Relaxed structures: ScPdSi

In ScPdSi, every Sc atom was replaced by Ti, Zr or Hf. Each began in the structure of ScPdSi, and the atoms and the lattice relaxed within its symmetry.

ScPdSi (P-6m2), relaxed in LDA (VASP):
{"group": "P-6m2", "cell": {"a": 4.198, "c": 6.215}, "sites": [["Pd", "2h", "1/3", "2/3", 0.241], ["Sc", "1a", 0, 0, 0], ["Sc", "1b", 0, 0, 0.5], ["Si", "2i", "2/3", "1/3", 0.285]]}

ScPdSi (P-6m2), relaxed in vdW-DF3-opt1 (Quantum ESPRESSO):
{"group": "P-6m2", "cell": {"a": 4.236, "c": 6.297}, "sites": [["Pd", "2h", "1/3", "2/3", 0.2406], ["Sc", "1a", 0, 0, 0], ["Sc", "1b", 0, 0, 0.5], ["Si", "2i", "2/3", "1/3", 0.2857]]}

ScPdSi (P-6m2), relaxed in r2SCAN+rVV10 (our DFT code):
{"group": "P-6m2", "cell": {"a": 4.236, "c": 6.336}, "sites": [["Pd", "2h", "1/3", "2/3", 0.2412], ["Sc", "1a", 0, 0, 0], ["Sc", "1b", 0, 0, 0.5], ["Si", "2i", "2/3", "1/3", 0.2873]]}

ScPdSi (P-6m2), relaxed in HSE06 (our DFT code):
{"group": "P-6m2", "cell": {"a": 4.247, "c": 6.341}, "sites": [["Pd", "2h", "1/3", "2/3", 0.2437], ["Sc", "1a", 0, 0, 0], ["Sc", "1b", 0, 0, 0.5], ["Si", "2i", "2/3", "1/3", 0.2893]]}

ScPdSi (P-6m2), relaxed in vdW-DF (SIESTA):
{"group": "P-6m2", "cell": {"a": 4.326, "c": 6.469}, "sites": [["Pd", "2h", "1/3", "2/3", 0.2395], ["Sc", "1a", 0, 0, 0], ["Sc", "1b", 0, 0, 0.5], ["Si", "2i", "2/3", "1/3", 0.2896]]}

TiPdSi (P-6m2), relaxed in PBEsol (our DFT code):
{"group": "P-6m2", "cell": {"a": 4.173, "c": 2.863}, "sites": [["Pd", "1d", "1/3", "2/3", 0.5], ["Si", "1f", "2/3", "1/3", 0.5], ["Ti", "1a", 0, 0, 0]]}

TiPdSi (P-6m2), relaxed in LDA (VASP):
{"group": "P-6m2", "cell": {"a": 4.148, "c": 2.839}, "sites": [["Pd", "1d", "1/3", "2/3", 0.5], ["Si", "1f", "2/3", "1/3", 0.5], ["Ti", "1a", 0, 0, 0]]}

TiPdSi (P-6m2), relaxed in vdW-DF3-opt1 (Quantum ESPRESSO):
{"group": "P-6m2", "cell": {"a": 4.189, "c": 2.873}, "sites": [["Pd", "1d", "1/3", "2/3", 0.5], ["Si", "1f", "2/3", "1/3", 0.5], ["Ti", "1a", 0, 0, 0]]}

TiPdSi (P-6m2), relaxed in r2SCAN+rVV10 (our DFT code):
{"group": "P-6m2", "cell": {"a": 4.184, "c": 2.873}, "sites": [["Pd", "1f", "2/3", "1/3", 0.5], ["Si", "1d", "1/3", "2/3", 0.5], ["Ti", "1a", 0, 0, 0]]}

TiPdSi (P-6m2), relaxed in HSE06 (our DFT code):
{"group": "P-6m2", "cell": {"a": 4.191, "c": 2.864}, "sites": [["Pd", "1d", "1/3", "2/3", 0.5], ["Si", "1f", "2/3", "1/3", 0.5], ["Ti", "1a", 0, 0, 0]]}

TiPdSi (P-6m2), relaxed in vdW-DF (SIESTA):
{"group": "P-6m2", "cell": {"a": 4.279, "c": 2.939}, "sites": [["Pd", "1d", "1/3", "2/3", 0.5], ["Si", "1f", "2/3", "1/3", 0.5], ["Ti", "1a", 0, 0, 0]]}

ZrPdSi (P-6m2), unstable to distortion according to a learned potential, relaxed in PBEsol (our DFT code):
{"group": "P-6m2", "cell": {"a": 4.231, "c": 3.153}, "sites": [["Pd", "1d", "1/3", "2/3", 0.5], ["Si", "1f", "2/3", "1/3", 0.5], ["Zr", "1a", 0, 0, 0]]}

ZrPdSi (P-6m2), unstable to distortion according to a learned potential, relaxed in LDA (VASP):
{"group": "P-6m2", "cell": {"a": 4.21, "c": 3.131}, "sites": [["Pd", "1d", "1/3", "2/3", 0.5], ["Si", "1f", "2/3", "1/3", 0.5], ["Zr", "1a", 0, 0, 0]]}

ZrPdSi (P-6m2), unstable to distortion according to a learned potential, relaxed in vdW-DF3-opt1 (Quantum ESPRESSO):
{"group": "P-6m2", "cell": {"a": 4.249, "c": 3.161}, "sites": [["Pd", "1d", "1/3", "2/3", 0.5], ["Si", "1f", "2/3", "1/3", 0.5], ["Zr", "1a", 0, 0, 0]]}

ZrPdSi (P-6m2), unstable to distortion according to a learned potential, relaxed in HSE06 (our DFT code):
{"group": "P-6m2", "cell": {"a": 4.255, "c": 3.156}, "sites": [["Pd", "1d", "1/3", "2/3", 0.5], ["Si", "1f", "2/3", "1/3", 0.5], ["Zr", "1a", 0, 0, 0]]}

HfPdSi (P-6m2), unstable to distortion according to a learned potential, relaxed in PBEsol (our DFT code) (doubtful: two programs disagree under PBEsol):
{"group": "P-6m2", "cell": {"a": 4.224, "c": 3.098}, "sites": [["Hf", "1a", 0, 0, 0], ["Pd", "1d", "1/3", "2/3", 0.5], ["Si", "1f", "2/3", "1/3", 0.5]]}

HfPdSi (P-6m2), unstable to distortion according to a learned potential, relaxed in LDA (VASP):
{"group": "P-6m2", "cell": {"a": 4.203, "c": 3.061}, "sites": [["Hf", "1a", 0, 0, 0], ["Pd", "1f", "2/3", "1/3", 0.5], ["Si", "1d", "1/3", "2/3", 0.5]]}

HfPdSi (P-6m2), unstable to distortion according to a learned potential, relaxed in vdW-DF3-opt1 (Quantum ESPRESSO):
{"group": "P-6m2", "cell": {"a": 4.239, "c": 3.095}, "sites": [["Hf", "1a", 0, 0, 0], ["Pd", "1d", "1/3", "2/3", 0.5], ["Si", "1f", "2/3", "1/3", 0.5]]}

HfPdSi (P-6m2), unstable to distortion according to a learned potential, relaxed in HSE06 (our DFT code):
{"group": "P-6m2", "cell": {"a": 4.25, "c": 3.111}, "sites": [["Hf", "1a", 0, 0, 0], ["Pd", "1f", "2/3", "1/3", 0.5], ["Si", "1d", "1/3", "2/3", 0.5]]}

TiPdSi (P-6m2), held on the lattice of ScPdSi, relaxed in r2SCAN (our DFT code):
{"group": "P-6m2", "cell": {"a": 4.245, "c": 6.368}, "sites": [["Pd", "2h", "1/3", "2/3", 0.2206], ["Si", "2i", "2/3", "1/3", 0.2817], ["Ti", "1a", 0, 0, 0], ["Ti", "1b", 0, 0, 0.5]]}

TiPdSi (P-6m2), held on the lattice of ScPdSi, relaxed in PBEsol (our DFT code):
{"group": "P-6m2", "cell": {"a": 4.225, "c": 6.274}, "sites": [["Pd", "2h", "1/3", "2/3", 0.239], ["Si", "2i", "2/3", "1/3", 0.2569], ["Ti", "1a", 0, 0, 0], ["Ti", "1b", 0, 0, 0.5]]}

TiPdSi (P-6m2), held on the lattice of ScPdSi, relaxed in LDA (VASP):
{"group": "P-6m2", "cell": {"a": 4.198, "c": 6.215}, "sites": [["Pd", "2h", "1/3", "2/3", 0.2357], ["Si", "2i", "2/3", "1/3", 0.2576], ["Ti", "1a", 0, 0, 0], ["Ti", "1b", 0, 0, 0.5]]}

TiPdSi (P-6m2), held on the lattice of ScPdSi, relaxed in vdW-DF3-opt1 (Quantum ESPRESSO):
{"group": "P-6m2", "cell": {"a": 4.236, "c": 6.296}, "sites": [["Pd", "2h", "1/3", "2/3", 0.2339], ["Si", "2i", "2/3", "1/3", 0.2623], ["Ti", "1a", 0, 0, 0], ["Ti", "1b", 0, 0, 0.5]]}

TiPdSi (P-6m2), held on the lattice of ScPdSi, relaxed in HSE06 (our DFT code):
{"group": "P-6m2", "cell": {"a": 4.248, "c": 6.341}, "sites": [["Pd", "2h", "1/3", "2/3", 0.2194], ["Si", "2i", "2/3", "1/3", 0.2832], ["Ti", "1a", 0, 0, 0], ["Ti", "1b", 0, 0, 0.5]]}
